Relaxed structures: MgCd2Te3

One point defect at a time was put into MgCd2Te3: Mg vacancy (site 1 of 2); Cd vacancy (site 4 of 4); Li interstitial. The perfect cell has 36 atoms. Its lattice was held, and the atoms relaxed.

A neutral Mg vacancy (site 1 of 2) in MgCd2Te3 (P3m1), 36-atom cell, relaxed in r2SCAN:
{"group": "P31m", "cell": {"a": 8.001, "c": 22.57}, "sites": [["Cd", "1a", 0, 0, 0.3314], ["Cd", "2b", "1/3", "2/3", 0.3315], ["Cd", "3c", 0, 0.3327, 0.9931], ["Cd", "3c", 0, 0.3336, 0.5021], ["Cd", "3c", 0, 0.6771, 0.6726], ["Mg", "2b", "1/3", "2/3", 0.8374], ["Mg", "3c", 0, 0.6661, 0.1645], ["Te", "1a", 0, 0, 0.2049], ["Te", "1a", 0, 0, 0.722], ["Te", "2b", "1/3", "2/3", 0.2053], ["Te", "2b", "1/3", "2/3", 0.7111], ["Te", "3c", 0, 0.3179, 0.8695], ["Te", "3c", 0, 0.3334, 0.3753], ["Te", "3c", 0, 0.6665, 0.0402], ["Te", "3c", 0, 0.6678, 0.5449]]}

A neutral Mg vacancy (site 1 of 2) in MgCd2Te3 (P3m1), 36-atom cell, relaxed in PBEsol:
{"group": "P31m", "cell": {"a": 7.937, "c": 22.368}, "sites": [["Cd", "1a", 0, 0, 0.3321], ["Cd", "2b", "1/3", "2/3", 0.3321], ["Cd", "3c", 0, 0.3321, 0.9914], ["Cd", "3c", 0, 0.3339, 0.5029], ["Cd", "3c", 0, 0.679, 0.6736], ["Mg", "2b", "1/3", "2/3", 0.8387], ["Mg", "3c", 0, 0.6661, 0.1635], ["Te", "1a", 0, 0, 0.2056], ["Te", "1a", 0, 0, 0.7253], ["Te", "2b", "1/3", "2/3", 0.2058], ["Te", "2b", "1/3", "2/3", 0.7111], ["Te", "3c", 0, 0.3075, 0.8675], ["Te", "3c", 0, 0.3336, 0.376], ["Te", "3c", 0, 0.6657, 0.0382], ["Te", "3c", 0, 0.6683, 0.5459]]}

A neutral Cd vacancy (site 4 of 4) in MgCd2Te3 (P3m1), 36-atom cell, relaxed in r2SCAN:
{"group": "P31m", "cell": {"a": 8.001, "c": 22.57}, "sites": [["Cd", "2b", "1/3", "2/3", 0.3359], ["Cd", "3c", 0, 0.3332, 0.002], ["Cd", "3c", 0, 0.3341, 0.4933], ["Cd", "3c", 0, 0.6661, 0.6653], ["Mg", "1a", 0, 0, 0.835], ["Mg", "2b", "1/3", "2/3", 0.8351], ["Mg", "3c", 0, 0.6724, 0.1719], ["Te", "1a", 0, 0, 0.2124], ["Te", "1a", 0, 0, 0.7094], ["Te", "2b", "1/3", "2/3", 0.2078], ["Te", "2b", "1/3", "2/3", 0.7098], ["Te", "3c", 0, 0.3112, 0.3693], ["Te", "3c", 0, 0.3334, 0.8748], ["Te", "3c", 0, 0.6668, 0.5395], ["Te", "3c", 0, 0.6671, 0.0453]]}

A neutral Cd vacancy (site 4 of 4) in MgCd2Te3 (P3m1), 36-atom cell, relaxed in PBEsol:
{"group": "P31m", "cell": {"a": 7.937, "c": 22.368}, "sites": [["Cd", "2b", "1/3", "2/3", 0.3369], ["Cd", "3c", 0, 0.3335, 0.0027], ["Cd", "3c", 0, 0.3339, 0.4921], ["Cd", "3c", 0, 0.666, 0.6639], ["Mg", "1a", 0, 0, 0.8344], ["Mg", "2b", "1/3", "2/3", 0.8346], ["Mg", "3c", 0, 0.6765, 0.1735], ["Te", "1a", 0, 0, 0.2201], ["Te", "1a", 0, 0, 0.7079], ["Te", "2b", "1/3", "2/3", 0.2086], ["Te", "2b", "1/3", "2/3", 0.7083], ["Te", "3c", 0, 0.3068, 0.368], ["Te", "3c", 0, 0.3334, 0.8755], ["Te", "3c", 0, 0.6667, 0.538], ["Te", "3c", 0, 0.6676, 0.0459]]}

A neutral Li interstitial in MgCd2Te3 (P3m1), 36-atom cell, relaxed in r2SCAN:
{"group": "P31m", "cell": {"a": 8.001, "c": 22.57}, "sites": [["Cd", "1a", 0, 0, 0.6666], ["Cd", "2b", "1/3", "2/3", 0.6646], ["Cd", "3c", 0, 0.3332, 0.3336], ["Cd", "3c", 0, 0.6592, 0.0039], ["Cd", "3c", 0, 0.6677, 0.4993], ["Li", "1a", 0, 0, 0.921], ["Mg", "1a", 0, 0, 0.1702], ["Mg", "2b", "1/3", "2/3", 0.1698], ["Mg", "3c", 0, 0.3394, 0.8296], ["Te", "1a", 0, 0, 0.0426], ["Te", "1a", 0, 0, 0.5416], ["Te", "2b", "1/3", "2/3", 0.0447], ["Te", "2b", "1/3", "2/3", 0.5402], ["Te", "3c", 0, 0.3329, 0.2058], ["Te", "3c", 0, 0.3353, 0.7085], ["Te", "3c", 0, 0.6667, 0.3735], ["Te", "3c", 0, 0.6726, 0.8745]]}

A neutral Li interstitial in MgCd2Te3 (P3m1), 36-atom cell, relaxed in PBEsol:
{"group": "P31m", "cell": {"a": 7.937, "c": 22.368}, "sites": [["Cd", "1a", 0, 0, 0.6662], ["Cd", "2b", "1/3", "2/3", 0.6644], ["Cd", "3c", 0, 0.3333, 0.3344], ["Cd", "3c", 0, 0.6608, 0.0034], ["Cd", "3c", 0, 0.6676, 0.4996], ["Li", "1a", 0, 0, 0.921], ["Mg", "1a", 0, 0, 0.1714], ["Mg", "2b", "1/3", "2/3", 0.1697], ["Mg", "3c", 0, 0.3384, 0.8292], ["Te", "1a", 0, 0, 0.0433], ["Te", "1a", 0, 0, 0.5412], ["Te", "2b", "1/3", "2/3", 0.0439], ["Te", "2b", "1/3", "2/3", 0.5399], ["Te", "3c", 0, 0.3336, 0.207], ["Te", "3c", 0, 0.3349, 0.7071], ["Te", "3c", 0, 0.6668, 0.3739], ["Te", "3c", 0, 0.6717, 0.8748]]}
